Relaxed structures: Pt4SeS7

In a sheet of Pt4SeS7, a fraction x of the Pt atoms was replaced by Zr. Every composition used one cell of 12 atoms with 4 of these sites, and the atoms and the in-plane lattice relaxed.

A sheet of Pt4SeS7, relaxed in r2SCAN (VASP):
12
Lattice="7.1132 0 0 -3.5566 6.1602 0 0 0 15.6095" pbc="T T F"
Se 0 2.053 6.46
S 3.557 2.059 6.62
S -1.784 5.13 6.62
S 1.784 5.13 6.62
Pt 3.557 0 7.842
Pt 1.794 3.089 7.848
Pt 5.319 3.089 7.848
Pt 3.557 6.142 7.848
S 1.775 1.029 9.065
S 5.338 1.029 9.065
S 0 4.103 9.065
S 3.557 4.107 9.127

A sheet of ZrPt3SeS7, relaxed in r2SCAN (VASP):
12
Lattice="7.0827 -0.0013 0 -3.5425 6.1358 0 0 0 15.6854" pbc="T T F"
Se -0.082 1.998 6.474
S 3.626 1.954 6.469
S 1.734 5.231 6.469
S -1.819 5.085 6.661
Pt 5.248 3.055 7.899
Zr 2.032 3.219 7.945
Pt -0.039 6.113 7.867
Pt 3.499 6.086 7.899
S 5.27 0.998 9.107
S 1.729 0.914 9.188
S -0.116 4.108 9.188
S 3.698 4.18 9.458

A sheet of ZrPt3SeS7, relaxed in PBE (GPAW):
12
Lattice="7.1266 -0.0014 0 -3.5645 6.1739 0 0 0 15.6854" pbc="T T F"
Se -0.077 2.014 6.479
S 3.644 1.966 6.462
S 1.742 5.259 6.462
S -1.834 5.115 6.662
Pt 5.275 3.073 7.901
Zr 2.066 3.251 7.945
Pt -0.042 6.15 7.865
Pt 3.516 6.119 7.901
S 5.299 1.001 9.106
S 1.736 0.928 9.181
S -0.111 4.126 9.181
S 3.722 4.207 9.476

A sheet of Zr2Pt2SeS7, relaxed in r2SCAN (VASP):
12
Lattice="7.017 0.1347 0 -3.3919 6.1442 0 0 0 15.7115" pbc="T T F"
S 3.539 2.157 6.334
S -1.678 5.14 6.334
Se 0.191 1.983 6.5
S 2.021 5.112 6.654
Zr 3.343 0.163 7.876
Pt 1.919 3.099 7.934
Zr 5.106 3.331 7.917
Pt -3.303 6.072 7.934
S 5.364 1.095 9.223
S 0.155 4.091 9.223
S 1.644 1.144 9.389
S 3.449 4.287 9.464

A sheet of Zr2Pt2SeS7, relaxed in PBE (GPAW):
12
Lattice="7.0178 0.1468 0 -3.3818 6.151 0 0 0 15.7115" pbc="T T F"
S 3.554 2.162 6.31
S -1.659 5.141 6.31
Se 0.195 1.987 6.501
S 2.027 5.127 6.663
Zr 3.321 0.182 7.869
Pt 1.937 3.102 7.941
Zr 5.096 3.356 7.909
Pt -3.281 6.071 7.941
S 5.359 1.11 9.217
S 0.154 4.104 9.217
S 1.649 1.147 9.415
S 3.463 4.298 9.49

A sheet of Zr3PtSeS7, relaxed in r2SCAN (VASP):
12
Lattice="7.2447 0.0202 0 -3.6048 6.2842 0 0 0 15.7376" pbc="T T F"
S 3.664 2.141 6.43
Se -0.15 2.188 6.444
S -1.807 5.193 6.43
S 1.898 5.208 6.493
Pt 5.312 3.238 7.89
Zr 0.08 6.258 7.882
Zr 1.943 3.13 7.987
Zr -3.524 6.189 7.987
S 5.442 1.244 9.25
S -0.141 4.102 9.25
S 1.882 1.015 9.391
S 3.635 4.206 9.511

A sheet of Zr3PtSeS7, relaxed in PBE (GPAW):
12
Lattice="7.2264 0.0246 0 -3.5919 6.2705 0 0 0 15.7376" pbc="T T F"
S 3.639 2.128 6.402
S -1.799 5.202 6.402
Se -0.154 2.187 6.45
S 1.907 5.194 6.48
Pt 5.268 3.254 7.889
Zr 0.103 6.236 7.884
Zr 1.965 3.116 7.991
Zr -3.491 6.159 7.991
S 5.432 1.25 9.249
S -0.141 4.089 9.249
S 1.888 1.008 9.405
S 3.599 4.217 9.553

A sheet of Zr4SeS7, relaxed in PBE (GPAW):
12
Lattice="7.3852 0 0 -3.6926 6.3958 0 0 0 15.7637" pbc="T T F"
Se 0 2.132 6.298
S 3.693 2.129 6.501
S -1.844 5.331 6.501
S 1.844 5.331 6.501
Zr 3.693 0 7.929
Zr 1.857 3.204 7.952
Zr 5.528 3.204 7.952
Zr 3.693 6.384 7.952
S 1.839 1.07 9.378
S 5.546 1.07 9.378
S 0 4.256 9.378
S 3.693 4.264 9.388
